Relaxed structures: In2Ga2PSb3

Hydrostatic pressure was applied to In2Ga2PSb3. The atoms and the lattice relaxed at each pressure.

In2Ga2PSb3 (P3m1), relaxed in rVV10 (VASP):
{"group": "P3m1", "cell": {"a": 4.439, "c": 14.715}, "sites": [["Ga", "1b", "1/3", "2/3", 0.4882], ["Ga", "1c", "2/3", "1/3", 0.2424], ["In", "1b", "1/3", "2/3", 0.0233], ["In", "1c", "2/3", "1/3", 0.7507], ["P", "1b", "1/3", "2/3", 0.1997], ["Sb", "1b", "1/3", "2/3", 0.6727], ["Sb", "1c", "2/3", "1/3", 0.4283], ["Sb", "1c", "2/3", "1/3", 0.9446]]}

In2Ga2PSb3 (P3m1), relaxed in LAK (VASP):
{"group": "P3m1", "cell": {"a": 4.452, "c": 14.743}, "sites": [["Ga", "1b", "1/3", "2/3", 0.4892], ["Ga", "1c", "2/3", "1/3", 0.2434], ["In", "1b", "1/3", "2/3", 0.022], ["In", "1c", "2/3", "1/3", 0.7503], ["P", "1b", "1/3", "2/3", 0.1984], ["Sb", "1b", "1/3", "2/3", 0.6733], ["Sb", "1c", "2/3", "1/3", 0.4285], ["Sb", "1c", "2/3", "1/3", 0.9447]]}

In2Ga2PSb3 (P3m1), relaxed in OFR2 (VASP):
{"group": "P3m1", "cell": {"a": 4.331, "c": 14.362}, "sites": [["Ga", "1b", "1/3", "2/3", 0.4891], ["Ga", "1c", "2/3", "1/3", 0.2429], ["In", "1b", "1/3", "2/3", 0.0224], ["In", "1c", "2/3", "1/3", 0.7504], ["P", "1b", "1/3", "2/3", 0.1999], ["Sb", "1b", "1/3", "2/3", 0.6725], ["Sb", "1c", "2/3", "1/3", 0.4284], ["Sb", "1c", "2/3", "1/3", 0.944]]}

In2Ga2PSb3 (P3m1), relaxed in r2SCAN0 (VASP):
{"group": "P3m1", "cell": {"a": 4.33, "c": 14.338}, "sites": [["Ga", "1b", "1/3", "2/3", 0.4891], ["Ga", "1c", "2/3", "1/3", 0.2433], ["In", "1b", "1/3", "2/3", 0.022], ["In", "1c", "2/3", "1/3", 0.7502], ["P", "1b", "1/3", "2/3", 0.1993], ["Sb", "1b", "1/3", "2/3", 0.673], ["Sb", "1c", "2/3", "1/3", 0.4288], ["Sb", "1c", "2/3", "1/3", 0.944]]}

In2Ga2PSb3 (P3m1), at 2 GPa, relaxed in r2SCAN (VASP):
{"group": "P3m1", "cell": {"a": 4.303, "c": 14.321}, "sites": [["Ga", "1b", "1/3", "2/3", 0.4887], ["Ga", "1c", "2/3", "1/3", 0.243], ["In", "1b", "1/3", "2/3", 0.0232], ["In", "1c", "2/3", "1/3", 0.7507], ["P", "1b", "1/3", "2/3", 0.2003], ["Sb", "1b", "1/3", "2/3", 0.6719], ["Sb", "1c", "2/3", "1/3", 0.4281], ["Sb", "1c", "2/3", "1/3", 0.9439]]}

In2Ga2PSb3 (P3m1), at 2 GPa, relaxed in PBEsol (Quantum ESPRESSO):
{"group": "P3m1", "cell": {"a": 4.281, "c": 14.244}, "sites": [["Ga", "1b", "1/3", "2/3", 0.4879], ["Ga", "1c", "2/3", "1/3", 0.2418], ["In", "1b", "1/3", "2/3", 0.0244], ["In", "1c", "2/3", "1/3", 0.751], ["P", "1b", "1/3", "2/3", 0.2015], ["Sb", "1b", "1/3", "2/3", 0.6715], ["Sb", "1c", "2/3", "1/3", 0.4274], ["Sb", "1c", "2/3", "1/3", 0.9442]]}

In2Ga2PSb3 (P3m1), at 2 GPa, relaxed in OFR2 (VASP):
{"group": "P3m1", "cell": {"a": 4.273, "c": 14.227}, "sites": [["Ga", "1b", "1/3", "2/3", 0.4886], ["Ga", "1c", "2/3", "1/3", 0.2428], ["In", "1b", "1/3", "2/3", 0.0235], ["In", "1c", "2/3", "1/3", 0.7507], ["P", "1b", "1/3", "2/3", 0.2009], ["Sb", "1b", "1/3", "2/3", 0.6716], ["Sb", "1c", "2/3", "1/3", 0.4279], ["Sb", "1c", "2/3", "1/3", 0.9438]]}

In2Ga2PSb3 (P3m1), at 2 GPa, relaxed in r2SCAN0 (VASP):
{"group": "P3m1", "cell": {"a": 4.277, "c": 14.205}, "sites": [["Ga", "1b", "1/3", "2/3", 0.4888], ["Ga", "1c", "2/3", "1/3", 0.2431], ["In", "1b", "1/3", "2/3", 0.0228], ["In", "1c", "2/3", "1/3", 0.7505], ["P", "1b", "1/3", "2/3", 0.2001], ["Sb", "1b", "1/3", "2/3", 0.6722], ["Sb", "1c", "2/3", "1/3", 0.4284], ["Sb", "1c", "2/3", "1/3", 0.9438]]}

In2Ga2PSb3 (P3m1), at 2 GPa, relaxed in LDA (SIESTA):
{"group": "P3m1", "cell": {"a": 4.266, "c": 14.172}, "sites": [["Ga", "1b", "1/3", "2/3", 0.4883], ["Ga", "1c", "2/3", "1/3", 0.2422], ["In", "1b", "1/3", "2/3", 0.0235], ["In", "1c", "2/3", "1/3", 0.7509], ["P", "1b", "1/3", "2/3", 0.2011], ["Sb", "1b", "1/3", "2/3", 0.672], ["Sb", "1c", "2/3", "1/3", 0.4277], ["Sb", "1c", "2/3", "1/3", 0.9442]]}

In2Ga2PSb3 (P3m1), at 4 GPa, relaxed in r2SCAN (VASP):
{"group": "P3m1", "cell": {"a": 4.253, "c": 14.204}, "sites": [["Ga", "1b", "1/3", "2/3", 0.4884], ["Ga", "1c", "2/3", "1/3", 0.2429], ["In", "1b", "1/3", "2/3", 0.0241], ["In", "1c", "2/3", "1/3", 0.751], ["P", "1b", "1/3", "2/3", 0.201], ["Sb", "1b", "1/3", "2/3", 0.6711], ["Sb", "1c", "2/3", "1/3", 0.4276], ["Sb", "1c", "2/3", "1/3", 0.9436]]}

In2Ga2PSb3 (P3m1), at 4 GPa, relaxed in PBEsol (Quantum ESPRESSO):
{"group": "P3m1", "cell": {"a": 4.227, "c": 14.131}, "sites": [["Ga", "1b", "1/3", "2/3", 0.4875], ["Ga", "1c", "2/3", "1/3", 0.2416], ["In", "1b", "1/3", "2/3", 0.0255], ["In", "1c", "2/3", "1/3", 0.7515], ["P", "1b", "1/3", "2/3", 0.2025], ["Sb", "1b", "1/3", "2/3", 0.6705], ["Sb", "1c", "2/3", "1/3", 0.4267], ["Sb", "1c", "2/3", "1/3", 0.9439]]}

In2Ga2PSb3 (P3m1), at 4 GPa, relaxed in OFR2 (VASP):
{"group": "P3m1", "cell": {"a": 4.225, "c": 14.115}, "sites": [["Ga", "1b", "1/3", "2/3", 0.4883], ["Ga", "1c", "2/3", "1/3", 0.2428], ["In", "1b", "1/3", "2/3", 0.0243], ["In", "1c", "2/3", "1/3", 0.751], ["P", "1b", "1/3", "2/3", 0.2016], ["Sb", "1b", "1/3", "2/3", 0.6708], ["Sb", "1c", "2/3", "1/3", 0.4275], ["Sb", "1c", "2/3", "1/3", 0.9435]]}

In2Ga2PSb3 (P3m1), at 4 GPa, relaxed in HSE06 (VASP):
{"group": "P3m1", "cell": {"a": 4.254, "c": 14.178}, "sites": [["Ga", "1b", "1/3", "2/3", 0.4885], ["Ga", "1c", "2/3", "1/3", 0.2426], ["In", "1b", "1/3", "2/3", 0.0236], ["In", "1c", "2/3", "1/3", 0.751], ["P", "1b", "1/3", "2/3", 0.2007], ["Sb", "1b", "1/3", "2/3", 0.6717], ["Sb", "1c", "2/3", "1/3", 0.4278], ["Sb", "1c", "2/3", "1/3", 0.9438]]}

In2Ga2PSb3 (P3m1), at 4 GPa, relaxed in r2SCAN0 (VASP):
{"group": "P3m1", "cell": {"a": 4.232, "c": 14.097}, "sites": [["Ga", "1b", "1/3", "2/3", 0.4885], ["Ga", "1c", "2/3", "1/3", 0.2429], ["In", "1b", "1/3", "2/3", 0.0235], ["In", "1c", "2/3", "1/3", 0.7509], ["P", "1b", "1/3", "2/3", 0.2008], ["Sb", "1b", "1/3", "2/3", 0.6716], ["Sb", "1c", "2/3", "1/3", 0.428], ["Sb", "1c", "2/3", "1/3", 0.9436]]}

In2Ga2PSb3 (P3m1), at 4 GPa, relaxed in LDA (SIESTA):
{"group": "P3m1", "cell": {"a": 4.218, "c": 14.058}, "sites": [["Ga", "1b", "1/3", "2/3", 0.4879], ["Ga", "1c", "2/3", "1/3", 0.2418], ["In", "1b", "1/3", "2/3", 0.0245], ["In", "1c", "2/3", "1/3", 0.7513], ["P", "1b", "1/3", "2/3", 0.202], ["Sb", "1b", "1/3", "2/3", 0.6712], ["Sb", "1c", "2/3", "1/3", 0.4271], ["Sb", "1c", "2/3", "1/3", 0.9441]]}

In2Ga2PSb3 (P3m1), at 6 GPa, relaxed in r2SCAN (VASP):
{"group": "P3m1", "cell": {"a": 4.21, "c": 14.099}, "sites": [["Ga", "1b", "1/3", "2/3", 0.4882], ["Ga", "1c", "2/3", "1/3", 0.2426], ["In", "1b", "1/3", "2/3", 0.0249], ["In", "1c", "2/3", "1/3", 0.7513], ["P", "1b", "1/3", "2/3", 0.2017], ["Sb", "1b", "1/3", "2/3", 0.6705], ["Sb", "1c", "2/3", "1/3", 0.4272], ["Sb", "1c", "2/3", "1/3", 0.9435]]}

In2Ga2PSb3 (P3m1), at 6 GPa, relaxed in PBEsol (Quantum ESPRESSO):
{"group": "P3m1", "cell": {"a": 4.183, "c": 14.027}, "sites": [["Ga", "1b", "1/3", "2/3", 0.4872], ["Ga", "1c", "2/3", "1/3", 0.2413], ["In", "1b", "1/3", "2/3", 0.0264], ["In", "1c", "2/3", "1/3", 0.7518], ["P", "1b", "1/3", "2/3", 0.2032], ["Sb", "1b", "1/3", "2/3", 0.6698], ["Sb", "1c", "2/3", "1/3", 0.4262], ["Sb", "1c", "2/3", "1/3", 0.9438]]}

In2Ga2PSb3 (P3m1), at 6 GPa, relaxed in rVV10 (VASP):
{"group": "P3m1", "cell": {"a": 4.26, "c": 14.289}, "sites": [["Ga", "1b", "1/3", "2/3", 0.4875], ["Ga", "1c", "2/3", "1/3", 0.2413], ["In", "1b", "1/3", "2/3", 0.0262], ["In", "1c", "2/3", "1/3", 0.7519], ["P", "1b", "1/3", "2/3", 0.2024], ["Sb", "1b", "1/3", "2/3", 0.6703], ["Sb", "1c", "2/3", "1/3", 0.4263], ["Sb", "1c", "2/3", "1/3", 0.9439]]}

In2Ga2PSb3 (P3m1), at 6 GPa, relaxed in LAK (VASP):
{"group": "P3m1", "cell": {"a": 4.281, "c": 14.33}, "sites": [["Ga", "1b", "1/3", "2/3", 0.4882], ["Ga", "1c", "2/3", "1/3", 0.243], ["In", "1b", "1/3", "2/3", 0.0244], ["In", "1c", "2/3", "1/3", 0.7509], ["P", "1b", "1/3", "2/3", 0.2011], ["Sb", "1b", "1/3", "2/3", 0.6709], ["Sb", "1c", "2/3", "1/3", 0.4275], ["Sb", "1c", "2/3", "1/3", 0.9437]]}

In2Ga2PSb3 (P3m1), at 6 GPa, relaxed in OFR2 (VASP):
{"group": "P3m1", "cell": {"a": 4.18, "c": 14.02}, "sites": [["Ga", "1b", "1/3", "2/3", 0.488], ["Ga", "1c", "2/3", "1/3", 0.2425], ["In", "1b", "1/3", "2/3", 0.0253], ["In", "1c", "2/3", "1/3", 0.7514], ["P", "1b", "1/3", "2/3", 0.2023], ["Sb", "1b", "1/3", "2/3", 0.67], ["Sb", "1c", "2/3", "1/3", 0.427], ["Sb", "1c", "2/3", "1/3", 0.9433]]}

In2Ga2PSb3 (P3m1), at 6 GPa, relaxed in r2SCAN0 (VASP):
{"group": "P3m1", "cell": {"a": 4.192, "c": 14.001}, "sites": [["Ga", "1b", "1/3", "2/3", 0.4882], ["Ga", "1c", "2/3", "1/3", 0.2427], ["In", "1b", "1/3", "2/3", 0.0242], ["In", "1c", "2/3", "1/3", 0.7512], ["P", "1b", "1/3", "2/3", 0.2014], ["Sb", "1b", "1/3", "2/3", 0.671], ["Sb", "1c", "2/3", "1/3", 0.4276], ["Sb", "1c", "2/3", "1/3", 0.9435]]}

In2Ga2PSb3 (P3m1), at 6 GPa, relaxed in LDA (SIESTA):
{"group": "P3m1", "cell": {"a": 4.173, "c": 13.964}, "sites": [["Ga", "1b", "1/3", "2/3", 0.4874], ["Ga", "1c", "2/3", "1/3", 0.2414], ["In", "1b", "1/3", "2/3", 0.0258], ["In", "1c", "2/3", "1/3", 0.7517], ["P", "1b", "1/3", "2/3", 0.2029], ["Sb", "1b", "1/3", "2/3", 0.6703], ["Sb", "1c", "2/3", "1/3", 0.4264], ["Sb", "1c", "2/3", "1/3", 0.9439]]}
